Crystal record: Li8Cd4SnPd3 (Pm-3m)

Li8Cd4SnPd3 was modelled from Li2CdPb (Fm-3m) by replacing Pb by Pd, then replacing 25% of the Pd by Sn in an ordered pattern.

PBEsol: plane-wave DFT (GPAW), gave the structure
MACE-MPA-0: machine-learned potential, relaxed for itself

Computing times, on virtual CPUs of a shared server
Method | k-points | One run
PBEsol (GPAW) | 5×5×5 | 1.9 min on 2 CPUs
LAK (VASP) | 5×5×5 | not given
MACE-MPA-0 | n/a | under 1 s on 1 CPU
One run is the wall time to compute the 16-atom cell from scratch, at fixed geometry with those k-points, plus any analysis of its bands, orbitals and charges, which differs between methods.

The density of states is a broadened average over interpolated bands, and can be 20% or more from the value at the Fermi level itself.

Method | Formation energy (eV/atom) | Volume per atom (Å³) | Bulk modulus (GPa) | Density of states within 0.4 eV of E_F (states/eV per atom)
PBEsol | −0.334 | 15.47 | n/a | 0.26
MACE-MPA-0 | −0.359 | 16.36 | 43 | n/a

It has no band gap in PBEsol.

At 0 K, MACE-MPA-0 finds no imaginary vibration at the zone centre. Its PBEsol energy of mixing from Li2CdPd and Li2CdSn in the Fm-3m structure is +11 meV/atom.

The crystal is cubic (Pm-3m). Its primitive cell in fractional coordinates:
a, b, c = 6.279, 6.279, 6.279 Å; α, β, γ = 90°, 90°, 90°
Li 0.7575 0.7575 0.7575
Li 0.7575 0.2425 0.2425
Li 0.2425 0.7575 0.2425
Li 0.2425 0.2425 0.7575
Li 0.2425 0.2425 0.2425
Li 0.2425 0.7575 0.7575
Li 0.7575 0.2425 0.7575
Li 0.7575 0.7575 0.2425
Cd 0 0 0
Cd 0 0.5 0.5
Cd 0.5 0 0.5
Cd 0.5 0.5 0
Sn 0.5 0.5 0.5
Pd 0.5 0 0
Pd 0 0.5 0
Pd 0 0 0.5